Relaxed structures: InAlS3

Films of InAlS3 with (10-10) faces were cut to different thicknesses. Each has the bulk's composition, and bare surfaces. Indices refer to the conventional cell of the ordered crystal (P63/mmc). The in-plane lattice was held at the bulk's, and all atoms relaxed.

The (10-10) surface of InAlS3 (P63/mmc), 6.8 Å film, relaxed in LDA (VASP):
20
Lattice="3.9093 0 0 0 15.1168 0 0 0 18.6425" pbc="T T F"
S 0 1.7 6.552
S 0 5.858 6.552
S 1.955 11.338 6.776
Al 0 3.779 7.38
Al 0 11.338 7.834
In 1.955 0.582 7.895
In 1.955 6.976 7.895
S 0 8.722 8.27
S 0 13.954 8.27
S 1.955 3.779 8.526
S 0 11.338 10.117
S 1.955 1.163 10.373
S 1.955 6.395 10.373
In 0 8.14 10.748
In 0 14.535 10.748
Al 1.955 3.779 10.808
Al 1.955 11.338 11.263
S 0 3.779 11.866
S 1.955 9.259 12.091
S 1.955 13.417 12.091

The (10-10) surface of InAlS3 (P63/mmc), 10.2 Å film, relaxed in LDA (VASP):
30
Lattice="3.9093 0 0 0 15.1168 0 0 0 22.028" pbc="T T F"
S 0 1.598 6.383
S 0 5.961 6.383
Al 0 3.779 6.998
S 1.955 11.338 7.171
In 1.955 0.467 7.766
In 1.955 7.091 7.766
S 1.955 3.779 8.11
Al 0 11.338 8.228
S 0 8.648 8.522
S 0 14.028 8.522
S 1.955 1.437 10.146
S 1.955 6.121 10.146
Al 1.955 3.779 10.384
S 0 11.338 10.512
In 0 0 11.014
In 0 7.558 11.014
S 0 3.779 11.516
Al 1.955 11.338 11.644
S 1.955 8.995 11.882
S 1.955 13.68 11.882
S 0 1.089 13.506
S 0 6.469 13.506
Al 0 3.779 13.8
S 1.955 11.338 13.918
In 1.955 8.026 14.262
In 1.955 14.649 14.262
S 1.955 3.779 14.857
Al 0 11.338 15.03
S 0 9.156 15.644
S 0 13.519 15.644

The (10-10) surface of InAlS3 (P63/mmc), 13.5 Å film, relaxed in LDA (VASP):
40
Lattice="3.9093 0 0 0 15.1168 0 0 0 25.4134" pbc="T T F"
S 0 1.572 6.34
S 0 5.987 6.34
Al 0 3.779 6.895
S 1.955 11.338 7.276
In 1.955 0.465 7.743
In 1.955 7.094 7.743
S 1.955 3.779 7.989
Al 0 11.338 8.332
S 0 8.685 8.48
S 0 13.99 8.48
S 1.955 1.408 10.101
S 1.955 6.15 10.101
Al 1.955 3.779 10.231
S 0 11.338 10.639
In 0 7.696 10.93
In 0 14.979 10.93
S 0 3.779 11.325
Al 1.955 11.338 11.801
S 1.955 8.924 12.051
S 1.955 13.751 12.051
S 0 1.366 13.362
S 0 6.192 13.362
Al 0 3.779 13.613
S 1.955 11.338 14.089
In 1.955 0.138 14.484
In 1.955 7.421 14.484
S 1.955 3.779 14.774
Al 0 11.338 15.182
S 0 8.967 15.313
S 0 13.709 15.313
S 1.955 1.127 16.934
S 1.955 6.432 16.934
Al 1.955 3.779 17.081
S 0 11.338 17.425
In 0 8.023 17.671
In 0 14.652 17.671
S 0 3.779 18.138
Al 1.955 11.338 18.519
S 1.955 9.13 19.073
S 1.955 13.545 19.073
